TiAgGa (P63/mmc)

TiAgGa was derived from TiPtGa (P63/mmc) by replacing Pt by Ag.

The geometry is from r2SCAN (VASP, 450 eV cutoff) under symmetry constraints. Values from PBEsol (VASP), the machine-learned potential MACE-MPA-0 and MS-B86bl (VASP) follow a separate relaxation.

Computing times, on virtual CPUs of a shared Intel Xeon server
Method | k-points | One run
r2SCAN (VASP) | 9×9×7 | not given
r2SCAN (GPAW) | 9×9×7 | 3.1 min on 2 CPUs
PBEsol (VASP) | 9×9×7 | not given
rSCAN (GPAW) | 9×9×7 | 2.4 min on 4 CPUs
MS-B86bl (VASP) | 9×9×7 | not given
MACE-MPA-0 | n/a | under 1 s on 1 CPU
PBEsol+DMFT (w2dynamics) | 14×14×10 | not given
One run is the wall time to compute the 6-atom cell from scratch, at fixed geometry with those k-points, plus any analysis of its bands, orbitals and charges, which differs between methods. DMFT's k-points and times are for primitive cells, which can have fewer atoms, and one run covers its bands and all the iterations of its loop.

MS-B86bl is a meta-GGA “made simple”, meant for molecules on metals. The density of states is a broadened average over interpolated bands, and can be 20% or more from the value at the Fermi level itself.

The crystal is hexagonal (P63/mmc). Its primitive cell in POSCAR format:
TiAgGa
1.0
4.4242 0 0
-2.2121 3.8315 0
0 0 5.7744
Ti Ga Ag
2 2 2
Direct
0 0 0
0 0 0.5
0.3333 0.6667 0.75
0.6667 0.3333 0.25
0.3333 0.6667 0.25
0.6667 0.3333 0.75

At 0 K, PBEsol finds no imaginary vibration at the zone centre.

Formation energy (eV/atom): r2SCAN gives −0.177, PBEsol gives −0.219, MACE-MPA-0 gives −0.178, MS-B86bl gives −0.251
Volume per atom (Å³): r2SCAN gives 16.31, PBEsol gives 15.91, MACE-MPA-0 gives 16.44, MS-B86bl gives 16.32
Bulk modulus (GPa): r2SCAN gives 123, PBEsol gives 126, MACE-MPA-0 gives 98
Density of states at E_F (states/eV per atom): r2SCAN gives 0.85, PBEsol gives 0.89, MS-B86bl gives 0.85
Shear modulus (GPa): r2SCAN gives 56, PBEsol gives 57, MACE-MPA-0 gives 35
Debye temperature from elasticity (K): r2SCAN gives 355, PBEsol gives 357, MACE-MPA-0 gives 283
Highest phonon at Γ (cm⁻¹): PBEsol gives 236, MACE-MPA-0 gives 223

It has no band gap in r2SCAN, and the states at the Fermi level are mainly Ti d. Dynamical mean-field theory (PBEsol+DMFT in w2dynamics; U = 3.7 eV and J = 0.57 eV on Ti d) describes the paramagnet at 600 K. Such results depend on U and J. The paramagnet is a Fermi liquid. It has a mass enhancement of 1.4 and no large unscreened d moment.